Relaxed structures: Ag

In pure Ag, every Ag atom was replaced by Li, Cd or Pb. Each began in the structure of Ag, and the atoms and the lattice relaxed within its symmetry.

Ag (P63/mmc), relaxed in WC (GPAW):
{"group": "P6_3/mmc", "cell": {"a": 2.874, "c": 4.7}, "sites": [["Ag", "2c", "1/3", "2/3", 0.25]]}

Li (P63/mmc), relaxed in WC (GPAW):
{"group": "P6_3/mmc", "cell": {"a": 3.08, "c": 5.035}, "sites": [["Li", "2c", "1/3", "2/3", 0.25]]}

Cd (P63/mmc), relaxed in WC (GPAW):
{"group": "P6_3/mmc", "cell": {"a": 2.982, "c": 5.375}, "sites": [["Cd", "2c", "1/3", "2/3", 0.25]]}

Pb (P63/mmc), relaxed in WC (GPAW):
{"group": "P6_3/mmc", "cell": {"a": 3.455, "c": 5.753}, "sites": [["Pb", "2c", "1/3", "2/3", 0.25]]}
